Computed properties of Y4Sc3AlN8 (P2/m)

This crystal was derived from Y4Sc3InN8 (P2/m; itself made from ScN by substitution) by replacing In by Al.

Method
PBEsol: plane-wave DFT (VASP), gave the structure
HSEsol: hybrid DFT (VASP), at the PBEsol geometry
PET-OMat-S: machine-learned potential, relaxed for itself
r2SCAN: meta-GGA DFT (VASP), at the PBEsol geometry

Computing times, on virtual CPUs of a shared server
Method | k-points | One run
PBEsol (VASP) | 4×7×2 | 2.9 min on 2 CPUs
r2SCAN (VASP) | 4×7×2 | 5.2 min on 2 CPUs
HSEsol (VASP) | 2×4×1 | 11 min on 2 CPUs
PET-OMat-S | n/a | under 1 s on 1 CPU
One run is the wall time to compute the 16-atom cell from scratch, at fixed geometry with those k-points, plus any analysis of its bands, orbitals and charges, which differs between methods.

Properties
Property | Method and value
Band gap (eV) | PBEsol gives 0.00, HSEsol gives 0.97, r2SCAN gives 0.49
Formation energy (eV/atom) | PBEsol gives −1.784, PET-OMat-S gives −1.674
Volume per atom (Å³) | PBEsol gives 12.40, PET-OMat-S gives 12.77
Bulk modulus (GPa) | PET-OMat-S gives 168

It has no band gap in PBEsol.

Stability
At 0 K, PET-OMat-S finds it unstable, with imaginary vibration at the zone centre (down to 54i cm⁻¹).

Structure
The crystal is monoclinic (P2/m). Its primitive cell in POSCAR format:
Y4Sc3AlN8
1.0
-0.9279 0 -5.5928
0 3.2719 0
10.8469 0 0.0148
N Sc Y Al
8 3 4 1
Direct
0.1384 0 0.3739
0.8616 0 0.6261
0.1154 0.5 0.8756
0.6375 0 0.8711
0.8846 0.5 0.1244
0.3625 0 0.1289
0.6043 0.5 0.3852
0.3957 0.5 0.6148
0 0 0
0.7533 0.5 0.7478
0.2467 0.5 0.2522
0.7445 0 0.2545
0 0.5 0.5
0.2555 0 0.7455
0.5 0.5 0
0.5 0 0.5

Y has 6 N at 2.35 to 2.39 Å; Sc has 6 N at 2.25 to 2.29 Å; Al has 6 N at 2.20 to 2.27 Å.